Triclinic HfSnTe3S from first principles

This crystal was built from HfSnS4 (P-1) by replacing 75% of the S by Te in an ordered pattern.

Method
r2SCAN+D3(BJ): meta-GGA DFT (our DFT code), gave the structure
HSE06+D3(BJ): hybrid DFT (our DFT code), at the r2SCAN+D3(BJ) geometry
rVV10: plane-wave DFT (our DFT code), relaxed for itself
HSE12s: hybrid DFT (our DFT code), at the r2SCAN+D3(BJ) geometry

Computing times, on virtual CPUs of a shared Intel Xeon server
Method | k-points | One run
r2SCAN+D3(BJ) (our DFT code) | 6×5×5 | 5.8 min on 16 CPUs
r2SCAN+D3(BJ) (VASP) | 6×5×5 | not given
rVV10 (our DFT code) | 6×5×5 | 2.2 min on 6 CPUs
r2SCAN (our DFT code) | 6×5×5 | 5.1 min on 4 CPUs
HSE12s (our DFT code) | 6×5×5 | 5.3 min on 16 CPUs
HSE06+D3(BJ) (our DFT code) | 6×5×5 | 3.6 min on 16 CPUs
One run is the wall time to compute the 12-atom cell from scratch, at fixed geometry with those k-points, plus any analysis of its bands, orbitals and charges, which differs between methods.

The formation energy's elemental references include the S8 molecule. HSE06+D3(BJ) tends to make a metal's bands too wide and its moments too large, so a GGA is often nearer to measurement. HSE12s tends to make a metal's bands too wide and its moments too large, so a GGA is often nearer to measurement. HSE12s is a refit of the screened hybrid HSE06, with more exact exchange of half the range. The density of states is a broadened average over interpolated bands, and can be 20% or more from the value at the Fermi level itself.

Properties
Method | Formation energy (eV/atom) | Volume per atom (Å³) | Density of states within 0.4 eV of E_F (states/eV per atom)
r2SCAN+D3(BJ) | −0.685 | 30.80 | 0.37
HSE06+D3(BJ) | n/a | n/a | 0.29
rVV10 | −0.555 | 31.38 | 0.51
HSE12s | n/a | n/a | 0.30

It has no band gap in r2SCAN+D3(BJ), and the states at the Fermi level are mainly Te p. It has none in HSE12s or HSE06+D3(BJ) either.

Stability
Its r2SCAN+D3(BJ) energy of mixing from HfSnS4 and HfSnTe4 in the C2/m structure is +10 meV/atom.

Structure
The crystal is triclinic (P-1). Its primitive cell in fractional coordinates:
a, b, c = 7.076, 7.702, 8.047 Å; α, β, γ = 61.36°, 89.1°, 75.4°
Te 0.7363 0.2418 0.6417
Te 0.7333 0.7378 0.645
Te 0.2637 0.7582 0.3583
Te 0.2667 0.2622 0.355
Te 0.266 0.2547 0.8687
Te 0.734 0.7453 0.1313
S 0.1868 0.7719 0.8705
S 0.8132 0.2281 0.1295
Sn 0 0.5 0.5
Sn 0 0 0.5
Hf 0 0 0
Hf 0 0.5 0